Relaxed structures: Mo2C

In Mo2C, every Mo atom was replaced by V or W. Each began in the structure of Mo2C, and the atoms and the lattice relaxed within its symmetry.

Mo2C (R-3m), relaxed in LDA (VASP):
{"group": "R-3m", "cell": {"a": 2.951, "c": 14.331}, "sites": [["C", "3a", 0, 0, 0], ["Mo", "6c", 0, 0, 0.2482]]}

Mo2C (R-3m), relaxed in GAM (VASP):
{"group": "R-3m", "cell": {"a": 2.959, "c": 14.441}, "sites": [["C", "3a", 0, 0, 0], ["Mo", "6c", 0, 0, 0.2493]]}

Mo2C (R-3m), relaxed in r2SCAN+rVV10 (VASP):
{"group": "R-3m", "cell": {"a": 2.975, "c": 14.477}, "sites": [["C", "3a", 0, 0, 0], ["Mo", "6c", 0, 0, 0.2483]]}

Mo2C (R-3m), relaxed in HSE06 (our DFT code):
{"group": "R-3m", "cell": {"a": 2.96, "c": 14.396}, "sites": [["C", "3a", 0, 0, 0], ["Mo", "6c", 0, 0, 0.2489]]}

V2C (R-3m), unstable to distortion according to a learned potential, relaxed in PBEsol (our DFT code):
{"group": "R-3m", "cell": {"a": 2.903, "c": 13.271}, "sites": [["C", "3a", 0, 0, 0], ["V", "6c", 0, 0, 0.2521]]}

V2C (R-3m), unstable to distortion according to a learned potential, relaxed in LDA (VASP):
{"group": "R-3m", "cell": {"a": 2.885, "c": 13.157}, "sites": [["C", "3a", 0, 0, 0], ["V", "6c", 0, 0, 0.2516]]}

V2C (R-3m), unstable to distortion according to a learned potential, relaxed in GAM (VASP):
{"group": "R-3m", "cell": {"a": 2.895, "c": 13.428}, "sites": [["C", "3a", 0, 0, 0], ["V", "6c", 0, 0, 0.2516]]}

V2C (R-3m), unstable to distortion according to a learned potential, relaxed in r2SCAN+rVV10 (VASP):
{"group": "R-3m", "cell": {"a": 2.918, "c": 13.356}, "sites": [["C", "3a", 0, 0, 0], ["V", "6c", 0, 0, 0.2516]]}

V2C (R-3m), unstable to distortion according to a learned potential, relaxed in HSE06 (our DFT code):
{"group": "R-3m", "cell": {"a": 2.904, "c": 13.218}, "sites": [["C", "3a", 0, 0, 0], ["V", "6c", 0, 0, 0.2529]]}

W2C (R-3m), relaxed in r2SCAN (our DFT code):
{"group": "R-3m", "cell": {"a": 2.954, "c": 14.722}, "sites": [["C", "3a", 0, 0, 0], ["W", "6c", 0, 0, 0.2469]]}

W2C (R-3m), relaxed in PBEsol (our DFT code):
{"group": "R-3m", "cell": {"a": 2.949, "c": 14.609}, "sites": [["C", "3a", 0, 0, 0], ["W", "6c", 0, 0, 0.2471]]}

W2C (R-3m), relaxed in LDA (VASP):
{"group": "R-3m", "cell": {"a": 2.94, "c": 14.566}, "sites": [["C", "3a", 0, 0, 0], ["W", "6c", 0, 0, 0.247]]}

W2C (R-3m), relaxed in GAM (VASP):
{"group": "R-3m", "cell": {"a": 2.936, "c": 14.619}, "sites": [["C", "3a", 0, 0, 0], ["W", "6c", 0, 0, 0.2478]]}

W2C (R-3m), relaxed in r2SCAN+rVV10 (VASP):
{"group": "R-3m", "cell": {"a": 2.947, "c": 14.684}, "sites": [["C", "3a", 0, 0, 0], ["W", "6c", 0, 0, 0.2466]]}

W2C (R-3m), relaxed in HSE06 (our DFT code):
{"group": "R-3m", "cell": {"a": 2.944, "c": 14.672}, "sites": [["C", "3a", 0, 0, 0], ["W", "6c", 0, 0, 0.2475]]}

V2C (R-3m), held on the lattice of Mo2C, relaxed in r2SCAN (our DFT code):
{"group": "R-3m", "cell": {"a": 2.979, "c": 14.488}, "sites": [["C", "3a", 0, 0, 0], ["V", "6c", 0, 0, 0.2569]]}

V2C (R-3m), held on the lattice of Mo2C, relaxed in PBEsol (our DFT code):
{"group": "R-3m", "cell": {"a": 2.963, "c": 14.381}, "sites": [["C", "3a", 0, 0, 0], ["V", "6c", 0, 0, 0.2569]]}

V2C (R-3m), held on the lattice of Mo2C, relaxed in LDA (VASP):
{"group": "R-3m", "cell": {"a": 2.95, "c": 14.331}, "sites": [["C", "3a", 0, 0, 0], ["V", "6c", 0, 0, 0.2571]]}

V2C (R-3m), held on the lattice of Mo2C, relaxed in GAM (VASP):
{"group": "R-3m", "cell": {"a": 2.959, "c": 14.442}, "sites": [["C", "3a", 0, 0, 0], ["V", "6c", 0, 0, 0.2553]]}

V2C (R-3m), held on the lattice of Mo2C, relaxed in r2SCAN+rVV10 (VASP):
{"group": "R-3m", "cell": {"a": 2.975, "c": 14.477}, "sites": [["C", "3a", 0, 0, 0], ["V", "6c", 0, 0, 0.2561]]}

V2C (R-3m), held on the lattice of Mo2C, relaxed in HSE06 (our DFT code):
{"group": "R-3m", "cell": {"a": 2.96, "c": 14.397}, "sites": [["C", "3a", 0, 0, 0], ["V", "6c", 0, 0, 0.2582]]}
